Relaxed structures: Cr3Si

In Cr3Si, every Cr atom was replaced by V, Mo or W. Each began in the structure of Cr3Si, and the atoms and the lattice relaxed within its symmetry.

Cr3Si (Pm-3n), relaxed in PBEsol (VASP):
{"group": "Pm-3n", "cell": {"a": 4.464}, "sites": [["Cr", "6c", 0, 0.5, 0.25], ["Si", "2a", 0, 0, 0]]}

Cr3Si (Pm-3n), relaxed in LDA (GPAW):
{"group": "Pm-3n", "cell": {"a": 4.431}, "sites": [["Cr", "6c", 0, 0.5, 0.25], ["Si", "2a", 0, 0, 0]]}

Cr3Si (Pm-3n), relaxed in rev-vdW-DF2 (CP2K):
{"group": "Pm-3n", "cell": {"a": 4.493}, "sites": [["Cr", "6c", 0, 0.5, 0.25], ["Si", "2a", 0, 0, 0]]}

W3Si (Pm-3n), relaxed in PBEsol (VASP):
{"group": "Pm-3n", "cell": {"a": 4.904}, "sites": [["Si", "2a", 0, 0, 0], ["W", "6c", 0, 0.5, 0.25]]}

W3Si (Pm-3n), relaxed in rev-vdW-DF2 (CP2K):
{"group": "Pm-3n", "cell": {"a": 4.924}, "sites": [["Si", "2a", 0, 0, 0], ["W", "6c", 0, 0.5, 0.25]]}

W3Si (Pm-3n), held on the lattice of Cr3Si, relaxed in PBEsol (VASP):
{"group": "Pm-3n", "cell": {"a": 4.464}, "sites": [["Si", "2a", 0, 0, 0], ["W", "6c", 0, 0.5, 0.25]]}

W3Si (Pm-3n), held on the lattice of Cr3Si, relaxed in LDA (GPAW):
{"group": "Pm-3n", "cell": {"a": 4.431}, "sites": [["Si", "2a", 0, 0, 0], ["W", "6c", 0, 0.5, 0.25]]}
